Magnetic moments of Zn4CrGaO7 (P63/mmc)

The starting structure is that of Zn4InGaO7 (P63/mmc), with In replaced by Cr.

VASP relaxed the atoms and the lattice in PBE+U, with PBE PAW potentials (O, Cr_pv, Zn, Ga_d), a 520 eV cutoff, Gaussian smearing of 0.05 eV, U = 3.7 eV on Cr d and 8×8×1 k-points along the computed cell's own vectors. r2SCAN was run once at that geometry, with no U, from the same starting spins. Its potential for Cr has the 3p shell in the core. The spins are collinear and spin–orbit coupling is left out, so no moment has an orbital part. An atom's moment is the part within a sphere round it, so the atoms' moments needn't add up to the cell's. In a test, such moments on V to Ni lay typically 0.2 to 0.4 μB from measured ordered moments. In a test, a search of spin orders like the one below ended with antiparallel spins for three in four known antiferromagnets, and with parallel ones for seven in eight ferromagnets.

Computing times, on virtual CPUs of a shared Intel Xeon server
Method | k-points | Work | Runs | Total CPU time
PBE+U (VASP) | 8×8×1 | 1 cell of 26 atoms, relaxed | 3 | 92 min
r2SCAN (VASP) | 8×8×1 | 1 cell of 26 atoms, fixed geometry | 1 | 1.7 h
A total includes any relaxation, mostly from another method's geometry, and further runs for band edges, spin states, other properties or references, whose cells and meshes can differ.

The PBE+U formation energy is against the pure elements, each relaxed by the same method but with no U on Cr. It includes the fitted corrections of Wang et al. (2021) that the Materials Project uses: −0.687 eV for each O and −1.999 eV for each Cr. In a test on known compounds, such values lay typically 0.05 eV per atom from measured enthalpies, and over 0.18 in one case of ten. It doesn't show whether the crystal is stable against other compounds.

The crystal is hexagonal (P63/mmc). Its 26-atom cell in POSCAR format:
Zn4CrGaO7
1.0
3.2508 0 0
-1.6254 2.8153 0
0 0 33.2649
O Cr Zn Ga
14 2 8 2
Direct
0.3333 0.6667 0.9717
0.6667 0.3333 0.0283
0.6667 0.3333 0.4717
0.3333 0.6667 0.5283
0 0 0.8915
0 0 0.1085
0 0 0.3915
0 0 0.6085
0.3333 0.6667 0.8109
0.6667 0.3333 0.1891
0.6667 0.3333 0.3109
0.3333 0.6667 0.6891
0 0 0.75
0 0 0.25
0 0 0
0 0 0.5
0.3333 0.6667 0.9119
0.6667 0.3333 0.0881
0.6667 0.3333 0.4119
0.3333 0.6667 0.5881
0 0 0.8313
0 0 0.1687
0 0 0.3313
0 0 0.6687
0.3333 0.6667 0.75
0.6667 0.3333 0.25

Spin moments in μB, in the same order of atoms:
PBE+U: −0.07 −0.07 −0.07 −0.07 0.00 0.00 0.00 0.00 0.00 0.00 0.00 0.00 0.00 0.00 3.04 3.04 0.00 0.00 0.00 0.00 0.00 0.00 0.00 0.00 0.00 0.00
r2SCAN: −0.04 −0.04 −0.04 −0.04 0.00 0.00 0.00 0.00 0.00 0.00 0.00 0.00 0.00 0.00 3.00 3.00 0.00 0.00 0.00 0.00 0.00 0.00 0.00 0.00 0.00 0.00

Property | Method and value
Net spin moment of the 26-atom cell | PBE+U gives 6.00 μB, r2SCAN gives 6.00 μB
Formation energy | PBE+U gives −1.969 eV/atom
Volume | PBE+U gives 11.71 Å³ per atom

In PBE+U the state given has parallel spins, and a gap at the computed k-points. Its spins started with sizes of 4 μB on Cr. The crystal was first relaxed from a start with parallel spins, and one other pattern of signs was then tried at that geometry. The first state is the one given. The other had antiparallel spins that cancel, and lay within 1 meV per atom of Cr of it, above or below. So small a difference leaves the true order open. The relaxation kept the symmetry of the atoms and their starting spins. Any distortions of under 0.02 Å were then averaged out.